Relaxed structures: MgCdS2

One point defect at a time was put into MgCdS2: Mg vacancy; Cd-on-Mg antisite; Cd vacancy. The perfect cell has 36 atoms. Its lattice was held, and the atoms relaxed.

MgCdS2 (P3m1), relaxed in r2SCAN (VASP):
{"group": "P3m1", "cell": {"a": 4.091, "c": 6.627}, "sites": [["Cd", "1b", "1/3", "2/3", 0.0033], ["Mg", "1a", 0, 0, 0.4966], ["S", "1a", 0, 0, 0.8661], ["S", "1b", "1/3", "2/3", 0.388]]}

A neutral Mg vacancy in MgCdS2 (P3m1), 36-atom cell, spin-polarized, relaxed in r2SCAN (VASP):
{"group": "R3m", "cell": {"a": 12.272, "c": 19.882}, "sites": [["Cd", "9b", 0.2201, 0.11, 0.6688], ["Cd", "9b", 0.2202, 0.1101, 0.9954], ["Cd", "9b", 0.2211, 0.1106, 0.3318], ["Mg", "3a", 0, 0, 0.1672], ["Mg", "3a", 0, 0, 0.5026], ["Mg", "18c", 0.0007, 0.3317, 0.1671], ["S", "3a", 0, 0, 0.0439], ["S", "3a", 0, 0, 0.3792], ["S", "3a", 0, 0, 0.7164], ["S", "9b", 0.216, 0.4321, 0.5366], ["S", "9b", 0.2205, 0.1103, 0.2038], ["S", "9b", 0.2217, 0.1109, 0.5396], ["S", "18c", 0.0005, 0.3318, 0.0439]]}

A neutral Mg vacancy in MgCdS2 (P3m1), 36-atom cell, spin-polarized, relaxed in PBEsol (VASP):
{"group": "R3m", "cell": {"a": 12.228, "c": 19.734}, "sites": [["Cd", "9b", 0.2184, 0.1092, 0.6689], ["Cd", "9b", 0.2201, 0.1101, 0.9943], ["Cd", "9b", 0.2214, 0.1107, 0.3321], ["Mg", "3a", 0, 0, 0.1675], ["Mg", "3a", 0, 0, 0.5033], ["Mg", "18c", 0.0006, 0.3334, 0.8347], ["S", "3a", 0, 0, 0.0431], ["S", "3a", 0, 0, 0.3786], ["S", "3a", 0, 0, 0.7176], ["S", "9b", 0.2198, 0.4396, 0.5356], ["S", "9b", 0.2208, 0.1104, 0.2044], ["S", "9b", 0.2221, 0.111, 0.54], ["S", "18c", 0, 0.3316, 0.0432]]}

A neutral Cd-on-Mg antisite in MgCdS2 (P3m1), 36-atom cell, relaxed in r2SCAN (VASP):
{"group": "R3m", "cell": {"a": 12.272, "c": 19.882}, "sites": [["Cd", "3a", 0, 0, 0.8343], ["Cd", "9b", 0.2213, 0.4426, 0.3313], ["Cd", "9b", 0.2219, 0.4438, 0.6668], ["Cd", "9b", 0.2222, 0.1111, 0.3323], ["Mg", "3a", 0, 0, 0.1679], ["Mg", "3a", 0, 0, 0.5011], ["Mg", "18c", 0.0004, 0.3345, 0.8344], ["S", "3a", 0, 0, 0.0447], ["S", "3a", 0, 0, 0.3779], ["S", "3a", 0, 0, 0.7065], ["S", "9b", 0.2187, 0.4373, 0.539], ["S", "9b", 0.2221, 0.111, 0.2041], ["S", "9b", 0.2221, 0.4442, 0.2034], ["S", "18c", 0.0003, 0.3339, 0.0448]]}

A neutral Cd-on-Mg antisite in MgCdS2 (P3m1), 36-atom cell, relaxed in PBEsol (VASP):
{"group": "R3m", "cell": {"a": 12.228, "c": 19.734}, "sites": [["Cd", "3a", 0, 0, 0.834], ["Cd", "9b", 0.2214, 0.4427, 0.3314], ["Cd", "9b", 0.2221, 0.4442, 0.6669], ["Cd", "9b", 0.2222, 0.4444, 0.9993], ["Mg", "3a", 0, 0, 0.1683], ["Mg", "3a", 0, 0, 0.5013], ["Mg", "18c", 0.0003, 0.3329, 0.1679], ["S", "3a", 0, 0, 0.0442], ["S", "3a", 0, 0, 0.3771], ["S", "3a", 0, 0, 0.7062], ["S", "9b", 0.2195, 0.439, 0.5392], ["S", "9b", 0.2221, 0.4442, 0.2037], ["S", "9b", 0.2221, 0.111, 0.2045], ["S", "18c", 0.0002, 0.3338, 0.044]]}

A neutral Cd vacancy in MgCdS2 (P3m1), 36-atom cell, spin-polarized, relaxed in r2SCAN (VASP):
{"group": "R3m", "cell": {"a": 12.272, "c": 19.882}, "sites": [["Cd", "3a", 0, 0, 0.555], ["Cd", "3a", 0, 0, 0.8876], ["Cd", "18c", 0.0003, 0.3294, 0.2218], ["Mg", "9b", 0.1096, 0.5548, 0.7253], ["Mg", "9b", 0.1101, 0.2202, 0.3882], ["Mg", "9b", 0.1107, 0.5554, 0.3903], ["S", "3a", 0, 0, 0.0895], ["S", "3a", 0, 0, 0.4272], ["S", "3a", 0, 0, 0.7594], ["S", "9b", 0.1071, 0.2143, 0.2648], ["S", "9b", 0.1099, 0.555, 0.2664], ["S", "9b", 0.1108, 0.2216, 0.9344], ["S", "18c", 0, 0.3349, 0.0931]]}

A neutral Cd vacancy in MgCdS2 (P3m1), 36-atom cell, spin-polarized, relaxed in PBEsol (VASP):
{"group": "R3m", "cell": {"a": 12.228, "c": 19.734}, "sites": [["Cd", "3a", 0, 0, 0.555], ["Cd", "3a", 0, 0, 0.8882], ["Cd", "18c", 0.0013, 0.3294, 0.2221], ["Mg", "9b", 0.1101, 0.2202, 0.3874], ["Mg", "9b", 0.1106, 0.5553, 0.3908], ["Mg", "9b", 0.1109, 0.2218, 0.0594], ["S", "3a", 0, 0, 0.0921], ["S", "3a", 0, 0, 0.4274], ["S", "3a", 0, 0, 0.76], ["S", "9b", 0.1058, 0.2116, 0.2631], ["S", "9b", 0.11, 0.555, 0.2658], ["S", "9b", 0.1111, 0.2221, 0.9336], ["S", "18c", 0.0003, 0.3352, 0.0935]]}
